Ti2V6C5 (R-3m)

The starting structure is that of Ti8C5 (R-3m), with the Ti on one of its sites replaced by V.

Method
VASP relaxed the atoms and the lattice in PBE, with PBE PAW potentials (C, Ti_pv, V_pv), a 520 eV cutoff, Gaussian smearing of 0.1 eV and 6×6×6 k-points along the computed cell's own vectors. The spins are collinear and spin–orbit coupling is left out, so no moment has an orbital part. An atom's moment is the part within a sphere round it, so the atoms' moments needn't add up to the cell's.

Computing times, on virtual CPUs of a shared Intel Xeon server
Method | k-points | Work | Runs | Total CPU time
PBE (VASP) | 6×6×6 | 1 cell of 13 atoms, relaxed | 6 | 5.7 h
A total includes any relaxation, mostly from another method's geometry, and further runs for band edges, spin states, other properties or references, whose cells and meshes can differ.

The PBE formation energy is against the pure elements, each relaxed by the same method, and has no fitted corrections. In a test on known compounds, such values lay typically 0.05 eV per atom from measured enthalpies, and over 0.18 in one case of ten. It doesn't show whether the crystal is stable against other compounds.

Results
Property | Method and value
Net spin moment of the 13-atom cell | PBE gives 0.00 μB
Formation energy | PBE gives −0.554 eV/atom
Volume | PBE gives 10.90 Å³ per atom

In PBE the state given has no atom with a moment of 0.1 μB or more, and no gap or one of under 0.1 eV. Its spins started with sizes of 2.5 μB on V. The crystal was first relaxed from a start with parallel spins, and two other patterns of signs were then tried at that geometry. Both ended with much the same moments as the first. An order that wasn't tried may lie lower. The relaxation kept the symmetry of the atoms and their starting spins. Any distortions of under 0.02 Å were then averaged out.

Structure
The crystal is trigonal (R-3m). Its 13-atom cell in fractional coordinates:
a, b, c = 5.801, 5.801, 5.801 Å; α, β, γ = 61.18°, 61.18°, 61.18°
C 0 0 0.5
C 0.5 0 0
C 0 0.5 0
C 0.5 0.5 0.5
C 0 0 0
Ti 0.2573 0.2573 0.2573
Ti 0.7427 0.7427 0.7427
V 0.2493 0.7687 0.2493
V 0.2493 0.2493 0.7687
V 0.7687 0.2493 0.2493
V 0.2313 0.7507 0.7507
V 0.7507 0.2313 0.7507
V 0.7507 0.7507 0.2313

Spin moments in μB, in the same order of atoms:
PBE: 0.00 0.00 0.00 0.00 0.00 0.00 0.00 0.00 0.00 0.00 0.00 0.00 0.00